Relaxed structures: Mn2IrCo2PtAl2

In Mn2IrCo2PtAl2, every Co atom was replaced by Zn, Ru or Rh. Each began in the structure of Mn2IrCo2PtAl2, and the atoms and the lattice relaxed within its symmetry.

Mn2IrCo2PtAl2 (P-4m2), spin-polarized, relaxed in AM05 (VASP):
{"group": "P-4m2", "cell": {"a": 4.15, "c": 5.857}, "sites": [["Al", "2g", 0, 0.5, 0.7519], ["Co", "1a", 0, 0, 0], ["Co", "1c", 0.5, 0.5, 0.5], ["Ir", "1b", 0.5, 0.5, 0], ["Mn", "2g", 0, 0.5, 0.2456], ["Pt", "1d", 0, 0, 0.5]]}

Mn2IrCo2PtAl2 (P-4m2), spin-polarized, relaxed in HSEsol (our DFT code):
{"group": "P-4m2", "cell": {"a": 4.198, "c": 5.92}, "sites": [["Al", "2g", 0, 0.5, 0.7548], ["Co", "1a", 0, 0, 0], ["Co", "1c", 0.5, 0.5, 0.5], ["Ir", "1b", 0.5, 0.5, 0], ["Mn", "2g", 0, 0.5, 0.2468], ["Pt", "1d", 0, 0, 0.5]]}

Mn2IrCo2PtAl2 (P-4m2), spin-polarized, relaxed in HSE06 (our DFT code):
{"group": "P-4m2", "cell": {"a": 4.243, "c": 5.994}, "sites": [["Al", "2g", 0, 0.5, 0.7565], ["Co", "1a", 0, 0, 0], ["Co", "1c", 0.5, 0.5, 0.5], ["Ir", "1b", 0.5, 0.5, 0], ["Mn", "2g", 0, 0.5, 0.2464], ["Pt", "1d", 0, 0, 0.5]]}

Mn2IrZn2PtAl2 (P-4m2), spin-polarized, unstable to distortion according to a learned potential, relaxed in PBEsol (our DFT code):
{"group": "P-4m2", "cell": {"a": 4.348, "c": 5.795}, "sites": [["Al", "2g", 0, 0.5, 0.7525], ["Ir", "1b", 0.5, 0.5, 0], ["Mn", "2g", 0, 0.5, 0.2479], ["Pt", "1d", 0, 0, 0.5], ["Zn", "1a", 0, 0, 0], ["Zn", "1c", 0.5, 0.5, 0.5]]}

Mn2IrZn2PtAl2 (P-4m2), spin-polarized, unstable to distortion according to a learned potential, relaxed in HSEsol (our DFT code):
{"group": "P-4m2", "cell": {"a": 4.348, "c": 5.96}, "sites": [["Al", "2g", 0, 0.5, 0.7559], ["Ir", "1b", 0.5, 0.5, 0], ["Mn", "2g", 0, 0.5, 0.2484], ["Pt", "1d", 0, 0, 0.5], ["Zn", "1a", 0, 0, 0], ["Zn", "1c", 0.5, 0.5, 0.5]]}

Mn2IrZn2PtAl2 (P-4m2), spin-polarized, unstable to distortion according to a learned potential, relaxed in HSE06 (our DFT code):
{"group": "P-4m2", "cell": {"a": 4.393, "c": 6.007}, "sites": [["Al", "2g", 0, 0.5, 0.7564], ["Ir", "1b", 0.5, 0.5, 0], ["Mn", "2g", 0, 0.5, 0.2485], ["Pt", "1d", 0, 0, 0.5], ["Zn", "1a", 0, 0, 0], ["Zn", "1c", 0.5, 0.5, 0.5]]}

Mn2IrRu2PtAl2 (P-4m2), spin-polarized, relaxed in PBEsol (our DFT code):
{"group": "P-4m2", "cell": {"a": 4.227, "c": 5.965}, "sites": [["Al", "2g", 0, 0.5, 0.7524], ["Ir", "1b", 0.5, 0.5, 0], ["Mn", "2g", 0, 0.5, 0.2461], ["Pt", "1d", 0, 0, 0.5], ["Ru", "1a", 0, 0, 0], ["Ru", "1c", 0.5, 0.5, 0.5]]}

Mn2IrRu2PtAl2 (P-4m2), spin-polarized, relaxed in HSEsol (our DFT code):
{"group": "P-4m2", "cell": {"a": 4.236, "c": 5.987}, "sites": [["Al", "2g", 0, 0.5, 0.7563], ["Ir", "1b", 0.5, 0.5, 0], ["Mn", "2g", 0, 0.5, 0.2476], ["Pt", "1d", 0, 0, 0.5], ["Ru", "1a", 0, 0, 0], ["Ru", "1c", 0.5, 0.5, 0.5]]}

Mn2IrRu2PtAl2 (P-4m2), spin-polarized, relaxed in HSE06 (our DFT code):
{"group": "P-4m2", "cell": {"a": 4.271, "c": 6.041}, "sites": [["Al", "2g", 0, 0.5, 0.7572], ["Ir", "1b", 0.5, 0.5, 0], ["Mn", "2g", 0, 0.5, 0.2478], ["Pt", "1d", 0, 0, 0.5], ["Ru", "1a", 0, 0, 0], ["Ru", "1c", 0.5, 0.5, 0.5]]}

Mn2IrRh2PtAl2 (P-4m2), spin-polarized, relaxed in PBEsol (our DFT code):
{"group": "P-4m2", "cell": {"a": 4.247, "c": 6.018}, "sites": [["Al", "2g", 0, 0.5, 0.7545], ["Ir", "1b", 0.5, 0.5, 0], ["Mn", "2g", 0, 0.5, 0.2469], ["Pt", "1d", 0, 0, 0.5], ["Rh", "1a", 0, 0, 0], ["Rh", "1c", 0.5, 0.5, 0.5]]}

Mn2IrRh2PtAl2 (P-4m2), spin-polarized, relaxed in AM05 (VASP):
{"group": "P-4m2", "cell": {"a": 4.243, "c": 6.01}, "sites": [["Al", "2g", 0, 0.5, 0.7543], ["Ir", "1b", 0.5, 0.5, 0], ["Mn", "2g", 0, 0.5, 0.2469], ["Pt", "1d", 0, 0, 0.5], ["Rh", "1a", 0, 0, 0], ["Rh", "1c", 0.5, 0.5, 0.5]]}

Mn2IrRh2PtAl2 (P-4m2), spin-polarized, relaxed in HSEsol (our DFT code):
{"group": "P-4m2", "cell": {"a": 4.251, "c": 6.023}, "sites": [["Al", "2g", 0, 0.5, 0.758], ["Ir", "1b", 0.5, 0.5, 0], ["Mn", "2g", 0, 0.5, 0.2481], ["Pt", "1d", 0, 0, 0.5], ["Rh", "1a", 0, 0, 0], ["Rh", "1c", 0.5, 0.5, 0.5]]}

Mn2IrRh2PtAl2 (P-4m2), spin-polarized, relaxed in HSE06 (our DFT code):
{"group": "P-4m2", "cell": {"a": 4.284, "c": 6.071}, "sites": [["Al", "2g", 0, 0.5, 0.7587], ["Ir", "1b", 0.5, 0.5, 0], ["Mn", "2g", 0, 0.5, 0.2482], ["Pt", "1d", 0, 0, 0.5], ["Rh", "1a", 0, 0, 0], ["Rh", "1c", 0.5, 0.5, 0.5]]}

Mn2IrRu2PtAl2 (P-4m2), held on the lattice of Mn2IrCo2PtAl2, spin-polarized, relaxed in r2SCAN (our DFT code):
{"group": "P-4m2", "cell": {"a": 4.188, "c": 5.914}, "sites": [["Al", "2g", 0, 0.5, 0.7531], ["Ir", "1b", 0.5, 0.5, 0], ["Mn", "2g", 0, 0.5, 0.247], ["Pt", "1d", 0, 0, 0.5], ["Ru", "1a", 0, 0, 0], ["Ru", "1c", 0.5, 0.5, 0.5]]}

Mn2IrRu2PtAl2 (P-4m2), held on the lattice of Mn2IrCo2PtAl2, spin-polarized, relaxed in PBEsol (our DFT code):
{"group": "P-4m2", "cell": {"a": 4.156, "c": 5.862}, "sites": [["Al", "2g", 0, 0.5, 0.7519], ["Ir", "1b", 0.5, 0.5, 0], ["Mn", "2g", 0, 0.5, 0.2464], ["Pt", "1d", 0, 0, 0.5], ["Ru", "1a", 0, 0, 0], ["Ru", "1c", 0.5, 0.5, 0.5]]}

Mn2IrRu2PtAl2 (P-4m2), held on the lattice of Mn2IrCo2PtAl2, spin-polarized, relaxed in HSEsol (our DFT code):
{"group": "P-4m2", "cell": {"a": 4.198, "c": 5.92}, "sites": [["Al", "2g", 0, 0.5, 0.7555], ["Ir", "1b", 0.5, 0.5, 0], ["Mn", "2g", 0, 0.5, 0.2477], ["Pt", "1d", 0, 0, 0.5], ["Ru", "1a", 0, 0, 0], ["Ru", "1c", 0.5, 0.5, 0.5]]}

Mn2IrRu2PtAl2 (P-4m2), held on the lattice of Mn2IrCo2PtAl2, spin-polarized, relaxed in HSE06 (our DFT code):
{"group": "P-4m2", "cell": {"a": 4.244, "c": 5.996}, "sites": [["Al", "2g", 0, 0.5, 0.7565], ["Ir", "1b", 0.5, 0.5, 0], ["Mn", "2g", 0, 0.5, 0.2478], ["Pt", "1d", 0, 0, 0.5], ["Ru", "1a", 0, 0, 0], ["Ru", "1c", 0.5, 0.5, 0.5]]}
